Relaxed structures: GaSe

Biaxial strain was applied to GaSe in the (0001) plane. Positive strain is tensile. The atoms and the rest of the lattice relaxed, so that the only stress is the imposed one.

GaSe (P63/mmc), relaxed in LDA (GPAW):
{"group": "P6_3/mmc", "cell": {"a": 3.722, "c": 15.747}, "sites": [["Ga", "4f", "1/3", "2/3", 0.1734], ["Se", "4f", "1/3", "2/3", 0.5989]]}

GaSe (P63/mmc), -1% biaxial strain in the (0001) plane, relaxed in PBE+D3(BJ) (VASP):
{"group": "P6_3/mmc", "cell": {"a": 3.733, "c": 16.026}, "sites": [["Ga", "4f", "1/3", "2/3", 0.1738], ["Se", "4f", "1/3", "2/3", 0.5991]]}

GaSe (P63/mmc), -1% biaxial strain in the (0001) plane, relaxed in LDA (GPAW):
{"group": "P6_3/mmc", "cell": {"a": 3.686, "c": 15.843}, "sites": [["Ga", "4f", "1/3", "2/3", 0.1739], ["Se", "4f", "1/3", "2/3", 0.5988]]}

GaSe (P63/mmc), +1% biaxial strain in the (0001) plane, relaxed in PBE+D3(BJ) (VASP):
{"group": "P6_3/mmc", "cell": {"a": 3.809, "c": 15.85}, "sites": [["Ga", "4f", "1/3", "2/3", 0.1729], ["Se", "4f", "1/3", "2/3", 0.5995]]}

GaSe (P63/mmc), +1% biaxial strain in the (0001) plane, relaxed in LDA (GPAW):
{"group": "P6_3/mmc", "cell": {"a": 3.76, "c": 15.645}, "sites": [["Ga", "4f", "1/3", "2/3", 0.1728], ["Se", "4f", "1/3", "2/3", 0.5991]]}

GaSe (P63/mmc), +2% biaxial strain in the (0001) plane, relaxed in PBE+D3(BJ) (VASP):
{"group": "P6_3/mmc", "cell": {"a": 3.847, "c": 15.762}, "sites": [["Ga", "4f", "1/3", "2/3", 0.1724], ["Se", "4f", "1/3", "2/3", 0.5997]]}

GaSe (P63/mmc), +2% biaxial strain in the (0001) plane, relaxed in LDA (GPAW):
{"group": "P6_3/mmc", "cell": {"a": 3.797, "c": 15.543}, "sites": [["Ga", "4f", "1/3", "2/3", 0.1723], ["Se", "4f", "1/3", "2/3", 0.5993]]}

GaSe (P63/mmc), +2% biaxial strain in the (0001) plane, other dimensions held, relaxed in PBE+D3(BJ) (VASP):
{"group": "P6_3/mmc", "cell": {"a": 3.847, "c": 15.932}, "sites": [["Ga", "4f", "1/3", "2/3", 0.1731], ["Se", "4f", "1/3", "2/3", 0.601]]}

GaSe (P63/mmc), +2% biaxial strain in the (0001) plane, other dimensions held, relaxed in LDA (GPAW):
{"group": "P6_3/mmc", "cell": {"a": 3.797, "c": 15.734}, "sites": [["Ga", "4f", "1/3", "2/3", 0.1731], ["Se", "4f", "1/3", "2/3", 0.6008]]}
